Crystal record: NbTi3C4 (Pmmm)

The starting structure is that of TiC (Fm-3m), with 1/4 of the Ti replaced by Nb in one ordered arrangement.

How was it computed?
PBEsol: plane-wave DFT (VASP), gave the structure
PET-OMAD-S: machine-learned potential, relaxed for itself

Computing times, on virtual CPUs of a shared server
Method | k-points | One run
PBEsol (VASP) | 12×9×6 | not given
r2SCAN (GPAW) | 12×9×6 | 3.7 min on 8 CPUs
PET-OMAD-S | n/a | under 1 s on 1 CPU
One run is the wall time to compute the 8-atom cell from scratch, at fixed geometry with those k-points, plus any analysis of its bands, orbitals and charges, which differs between methods.

The density of states is a broadened average over interpolated bands, and can be 20% or more from the value at the Fermi level itself. The formation energy's elemental references include diamond-cubic C.

Where are the atoms?
The crystal is orthorhombic (Pmmm). Its primitive cell in JSON:
{"lattice_angstrom": [[3.0707, 0.0, 0.0], [0.0, 4.3354, 0.0], [0.0, 0.0, 6.1302]], "species": ["C", "C", "C", "C", "Ti", "Ti", "Ti", "Nb"], "fractional": [[0.0, 0.5, 0.0], [0.5, 0.0, 0.7546], [0.0, 0.5, 0.5], [0.5, 0.0, 0.2454], [0.0, 0.0, 0.0], [0.5, 0.5, 0.7533], [0.5, 0.5, 0.2467], [0.0, 0.0, 0.5]]}

What does the calculation predict?
Method | Formation energy (eV/atom) | Bulk modulus (GPa) | Density of states within 0.4 eV of E_F (states/eV per atom)
PBEsol | −0.877 | n/a | 0.25
PET-OMAD-S | −0.887 | 249 | n/a

What is known of its stability?
At 0 K, PET-OMAD-S finds no imaginary vibration in a supercell of 32 atoms.